Crystal record: Hg2Tl4SeTe (P2/m)

Hg2Tl4SeTe was modelled from Hg2Tl4SeS (P2/m) by replacing S by Te.

How was it computed?
VASP relaxed the cell in PBEsol, with PBE PAW potentials (Se, Te, Hg, Tl_d), a 520 eV cutoff, Gaussian smearing of 0.02 eV. A copy was also relaxed with r2SCAN (VASP).

Computing times, on virtual CPUs of a shared AMD EPYC server
Method | k-points | One run
PBEsol (VASP) | 4×6×3 | 3.8 min on 1 CPU
r2SCAN (VASP) | 4×6×3 | 3 min on 4 CPUs
HSE06 (VASP) | 2×3×2 | 2.3 min on 12 CPUs
One run is the wall time to compute the 8-atom cell from scratch, at fixed geometry with those k-points, plus any analysis of its bands, orbitals and charges, which differs between methods.

The cell's proportions changed by 39% as it relaxed. Spin-orbit coupling is left out of the properties listed below, though the crystal holds Hg, Te and Tl.

Where are the atoms?
The crystal is monoclinic (P2/m). Its primitive cell in fractional coordinates:
a, b, c = 8.347, 4.72, 6.722 Å; α, β, γ = 90°, 113.31°, 90°
Te 0.5 0 0.5
Se 0 0.5 0.5
Hg 0 0 0
Hg 0.5 0.5 0
Tl 0.2334 0 0.7406
Tl 0.7666 0 0.2594
Tl 0.239 0.5 0.2542
Tl 0.761 0.5 0.7458

What does the calculation predict?
Property | PBEsol | r2SCAN
Band gap (eV) | 0.00 | 0.18
Formation energy (eV/atom) | −0.175 | −0.280
Volume per atom (Å³) | 30.41 | 32.98
Bulk modulus (GPa) | 23 | 18
Shear modulus (GPa) | 8 | 8
Debye temperature from elasticity (K) | 98 | 95
Highest TO phonon at Γ (cm⁻¹) | 102 | 97

It has no band gap in PBEsol. SG4 in the program VASP has no result, as it relaxes the crystal to another structure. The machine-learned potential MACE-MPA-0 has no result, as it relaxes the crystal to another structure.

What is known of its stability?
At 0 K, PBEsol finds a vibration that is very soft or unstable.